Relaxed structures: Si11C

The amount of As in Si11C was varied, by putting it in place of one Si atom (site 4 of 11) in cells of 48 and 12 atoms. In each cell the atoms and the lattice relaxed.

Si11C (P3m1), relaxed in BEEF-vdW (VASP):
{"group": "P3m1", "cell": {"a": 3.733, "c": 18.604}, "sites": [["C", "1a", 0, 0, 0.3575], ["Si", "1a", 0, 0, 0.0271], ["Si", "1a", 0, 0, 0.1545], ["Si", "1a", 0, 0, 0.4617], ["Si", "1a", 0, 0, 0.6817], ["Si", "1a", 0, 0, 0.8089], ["Si", "1c", "2/3", "1/3", 0.1998], ["Si", "1c", "2/3", "1/3", 0.3272], ["Si", "1c", "2/3", "1/3", 0.5092], ["Si", "1c", "2/3", "1/3", 0.6361], ["Si", "1c", "2/3", "1/3", 0.8544], ["Si", "1c", "2/3", "1/3", 0.9817]]}

Si11C (P3m1), relaxed in HSE06 (our DFT code):
{"group": "P3m1", "cell": {"a": 3.711, "c": 18.536}, "sites": [["C", "1a", 0, 0, 0.3573], ["Si", "1a", 0, 0, 0.0273], ["Si", "1a", 0, 0, 0.1545], ["Si", "1a", 0, 0, 0.4614], ["Si", "1a", 0, 0, 0.6817], ["Si", "1a", 0, 0, 0.8089], ["Si", "1c", "2/3", "1/3", 0.2001], ["Si", "1c", "2/3", "1/3", 0.3274], ["Si", "1c", "2/3", "1/3", 0.5091], ["Si", "1c", "2/3", "1/3", 0.6361], ["Si", "1c", "2/3", "1/3", 0.8545], ["Si", "1c", "2/3", "1/3", 0.9817]]}

Si11C (P3m1), relaxed in LDA (CP2K):
{"group": "P3m1", "cell": {"a": 3.673, "c": 18.387}, "sites": [["C", "1a", 0, 0, 0.3572], ["Si", "1a", 0, 0, 0.0276], ["Si", "1a", 0, 0, 0.1546], ["Si", "1a", 0, 0, 0.4611], ["Si", "1a", 0, 0, 0.6818], ["Si", "1a", 0, 0, 0.8087], ["Si", "1c", "2/3", "1/3", 0.2004], ["Si", "1c", "2/3", "1/3", 0.3276], ["Si", "1c", "2/3", "1/3", 0.5091], ["Si", "1c", "2/3", "1/3", 0.6357], ["Si", "1c", "2/3", "1/3", 0.8547], ["Si", "1c", "2/3", "1/3", 0.9816]]}

As substituting for Si (site 4 of 11) in Si11C (P3m1), 2.27% As, relaxed in r2SCAN (our DFT code):
{"group": "P3m1", "cell": {"a": 7.454, "c": 18.532}, "sites": [["As", "1c", "2/3", "1/3", 0.6813], ["C", "1c", "2/3", "1/3", 0.3571], ["C", "3d", 0.1663, 0.3325, 0.3569], ["Si", "1a", 0, 0, 0.2003], ["Si", "1a", 0, 0, 0.3279], ["Si", "1a", 0, 0, 0.5076], ["Si", "1a", 0, 0, 0.6343], ["Si", "1a", 0, 0, 0.8554], ["Si", "1a", 0, 0, 0.9827], ["Si", "1c", "2/3", "1/3", 0.0278], ["Si", "1c", "2/3", "1/3", 0.1553], ["Si", "1c", "2/3", "1/3", 0.4608], ["Si", "1c", "2/3", "1/3", 0.8122], ["Si", "3d", 0.0003, 0.5001, 0.5072], ["Si", "3d", 0.0024, 0.5012, 0.8547], ["Si", "3d", 0.0103, 0.5052, 0.634], ["Si", "3d", 0.165, 0.33, 0.6823], ["Si", "3d", 0.1661, 0.3322, 0.8092], ["Si", "3d", 0.1663, 0.3325, 0.4606], ["Si", "3d", 0.1668, 0.3335, 0.0278], ["Si", "3d", 0.1668, 0.3336, 0.1554], ["Si", "3d", 0.5001, 0.0002, 0.2006], ["Si", "3d", 0.5001, 0.0002, 0.9824], ["Si", "3d", 0.5003, 0.0005, 0.3282]]}

As substituting for Si (site 4 of 11) in Si11C (P3m1), 2.27% As, relaxed in PBEsol (our DFT code):
{"group": "P3m1", "cell": {"a": 7.429, "c": 18.497}, "sites": [["As", "1c", "2/3", "1/3", 0.681], ["C", "1c", "2/3", "1/3", 0.3564], ["C", "3d", 0.1666, 0.3332, 0.3562], ["Si", "1a", 0, 0, 0.2009], ["Si", "1a", 0, 0, 0.3286], ["Si", "1a", 0, 0, 0.507], ["Si", "1a", 0, 0, 0.6336], ["Si", "1a", 0, 0, 0.8558], ["Si", "1a", 0, 0, 0.983], ["Si", "1c", "2/3", "1/3", 0.0282], ["Si", "1c", "2/3", "1/3", 0.1556], ["Si", "1c", "2/3", "1/3", 0.4602], ["Si", "1c", "2/3", "1/3", 0.812], ["Si", "3d", 0.0002, 0.5001, 0.5068], ["Si", "3d", 0.0025, 0.5012, 0.8549], ["Si", "3d", 0.0108, 0.5054, 0.6335], ["Si", "3d", 0.1647, 0.3295, 0.6823], ["Si", "3d", 0.166, 0.3319, 0.8091], ["Si", "3d", 0.1664, 0.3327, 0.4599], ["Si", "3d", 0.1668, 0.3337, 0.1557], ["Si", "3d", 0.1668, 0.3337, 0.0283], ["Si", "3d", 0.5, 0, 0.3289], ["Si", "3d", 0.5001, 0.0002, 0.2013], ["Si", "3d", 0.5001, 0.0003, 0.9824]]}

As substituting for Si (site 4 of 11) in Si11C (P3m1), 2.27% As, relaxed in BEEF-vdW (VASP):
{"group": "P3m1", "cell": {"a": 7.487, "c": 18.586}, "sites": [["As", "1c", "2/3", "1/3", 0.6813], ["C", "1c", "2/3", "1/3", 0.3571], ["C", "3d", 0.1658, 0.3316, 0.3568], ["Si", "1a", 0, 0, 0.2002], ["Si", "1a", 0, 0, 0.3279], ["Si", "1a", 0, 0, 0.5076], ["Si", "1a", 0, 0, 0.6344], ["Si", "1a", 0, 0, 0.8554], ["Si", "1a", 0, 0, 0.9828], ["Si", "1c", "2/3", "1/3", 0.0276], ["Si", "1c", "2/3", "1/3", 0.1552], ["Si", "1c", "2/3", "1/3", 0.461], ["Si", "1c", "2/3", "1/3", 0.8132], ["Si", "3d", 0.0001, 0.5, 0.9826], ["Si", "3d", 0.0005, 0.5003, 0.5068], ["Si", "3d", 0.0028, 0.5014, 0.8549], ["Si", "3d", 0.0118, 0.5059, 0.6336], ["Si", "3d", 0.165, 0.3301, 0.6822], ["Si", "3d", 0.1661, 0.3323, 0.8093], ["Si", "3d", 0.1661, 0.3323, 0.4606], ["Si", "3d", 0.1667, 0.3334, 0.0279], ["Si", "3d", 0.1668, 0.3335, 0.1554], ["Si", "3d", 0.5001, 0.0003, 0.2004], ["Si", "3d", 0.5006, 0.0012, 0.3282]]}

As substituting for Si (site 4 of 11) in Si11C (P3m1), 2.27% As, relaxed in HSE06 (our DFT code):
{"group": "P3m1", "cell": {"a": 7.444, "c": 18.501}, "sites": [["As", "1c", "2/3", "1/3", 0.681], ["C", "1c", "2/3", "1/3", 0.3569], ["C", "3d", 0.1659, 0.3318, 0.3567], ["Si", "1a", 0, 0, 0.2005], ["Si", "1a", 0, 0, 0.3283], ["Si", "1a", 0, 0, 0.5075], ["Si", "1a", 0, 0, 0.6342], ["Si", "1a", 0, 0, 0.8555], ["Si", "1a", 0, 0, 0.9828], ["Si", "1c", "2/3", "1/3", 0.0279], ["Si", "1c", "2/3", "1/3", 0.1554], ["Si", "1c", "2/3", "1/3", 0.4605], ["Si", "1c", "2/3", "1/3", 0.812], ["Si", "3d", 0.0003, 0.5002, 0.5068], ["Si", "3d", 0.0024, 0.5012, 0.8547], ["Si", "3d", 0.0103, 0.5052, 0.6338], ["Si", "3d", 0.165, 0.33, 0.6822], ["Si", "3d", 0.1661, 0.3322, 0.8092], ["Si", "3d", 0.1662, 0.3324, 0.4602], ["Si", "3d", 0.1668, 0.3336, 0.028], ["Si", "3d", 0.1668, 0.3336, 0.1556], ["Si", "3d", 0.5001, 0.0002, 0.9824], ["Si", "3d", 0.5001, 0.0003, 0.2008], ["Si", "3d", 0.5006, 0.0012, 0.3287]]}

As substituting for Si (site 4 of 11) in Si11C (P3m1), 2.27% As, relaxed in LDA (CP2K):
{"group": "P3m1", "cell": {"a": 7.362, "c": 18.362}, "sites": [["As", "1c", "2/3", "1/3", 0.6811], ["C", "1c", "2/3", "1/3", 0.357], ["C", "3d", 0.1663, 0.3327, 0.3567], ["Si", "1a", 0, 0, 0.2006], ["Si", "1a", 0, 0, 0.3281], ["Si", "1a", 0, 0, 0.5074], ["Si", "1a", 0, 0, 0.6339], ["Si", "1a", 0, 0, 0.8556], ["Si", "1a", 0, 0, 0.9827], ["Si", "1c", "2/3", "1/3", 0.028], ["Si", "1c", "2/3", "1/3", 0.1553], ["Si", "1c", "2/3", "1/3", 0.4607], ["Si", "1c", "2/3", "1/3", 0.8122], ["Si", "3d", 0.0004, 0.5002, 0.5071], ["Si", "3d", 0.0025, 0.5012, 0.8549], ["Si", "3d", 0.0114, 0.5057, 0.6336], ["Si", "3d", 0.1649, 0.3298, 0.6823], ["Si", "3d", 0.1661, 0.3321, 0.8091], ["Si", "3d", 0.1663, 0.3326, 0.4604], ["Si", "3d", 0.1668, 0.3336, 0.0281], ["Si", "3d", 0.1668, 0.3336, 0.1554], ["Si", "3d", 0.5001, 0.0002, 0.9823], ["Si", "3d", 0.5001, 0.0002, 0.2009], ["Si", "3d", 0.5002, 0.0004, 0.3284]]}

As substituting for Si (site 4 of 11) in Si11C (P3m1), 9.09% As, relaxed in r2SCAN (our DFT code):
12
Lattice="1.868 -3.2355 0 -3.736 0 0 0 0 -18.621" pbc="T T T"
Si 0 -2.157 -18.328
Si 0 -2.157 -15.958
Si 0 0 -15.161
As 0 0 -12.716
Si 0 -2.157 -11.715
Si 0 -2.157 -9.395
Si 0 0 -8.541
C 0 0 -6.628
Si 0 -2.157 -6.103
Si 0 -2.157 -3.736
Si 0 0 -2.904
Si 0 0 -0.54

As substituting for Si (site 4 of 11) in Si11C (P3m1), 9.09% As, relaxed in PBEsol (our DFT code):
12
Lattice="1.8623 -3.2256 0 -3.7246 0 0 0 0 -18.5794" pbc="T T T"
Si 0 -2.15 -18.291
Si 0 -2.15 -15.928
Si 0 0 -15.125
As 0 0 -12.692
Si 0 -2.15 -11.678
Si 0 -2.15 -9.358
Si 0 0 -8.508
C 0 0 -6.598
Si 0 -2.15 -6.105
Si 0 -2.15 -3.74
Si 0 0 -2.905
Si 0 0 -0.547

As substituting for Si (site 4 of 11) in Si11C (P3m1), 9.09% As, relaxed in BEEF-vdW (VASP):
12
Lattice="1.8734 -3.2448 0 -3.7468 0 0 0 0 -18.8228" pbc="T T T"
Si 0 -2.163 -18.558
Si 0 -2.163 -16.18
Si 0 0 -15.374
As 0 0 -12.845
Si 0 -2.163 -11.79
Si 0 -2.163 -9.457
Si 0 0 -8.606
C 0 0 -6.684
Si 0 -2.163 -6.154
Si 0 -2.163 -3.777
Si 0 0 -2.943
Si 0 0 -0.571

As substituting for Si (site 4 of 11) in Si11C (P3m1), 9.09% As, relaxed in HSE06 (our DFT code):
12
Lattice="1.865 -3.2303 0 -3.73 0 0 0 0 -18.5939" pbc="T T T"
Si 0 -2.154 -18.304
Si 0 -2.154 -15.937
Si 0 0 -15.136
As 0 0 -12.695
Si 0 -2.154 -11.694
Si 0 -2.154 -9.372
Si 0 0 -8.522
C 0 0 -6.614
Si 0 -2.154 -6.104
Si 0 -2.154 -3.737
Si 0 0 -2.905
Si 0 0 -0.543

As substituting for Si (site 4 of 11) in Si11C (P3m1), 9.09% As, relaxed in LDA (CP2K):
12
Lattice="1.8447 -3.1951 0 -3.6894 0 0 0 0 -18.4788" pbc="T T T"
Si 0 -2.13 -18.194
Si 0 -2.13 -15.851
Si 0 0 -15.054
As 0 0 -12.625
Si 0 -2.13 -11.607
Si 0 -2.13 -9.309
Si 0 0 -8.461
C 0 0 -6.569
Si 0 -2.13 -6.059
Si 0 -2.13 -3.715
Si 0 0 -2.884
Si 0 0 -0.545
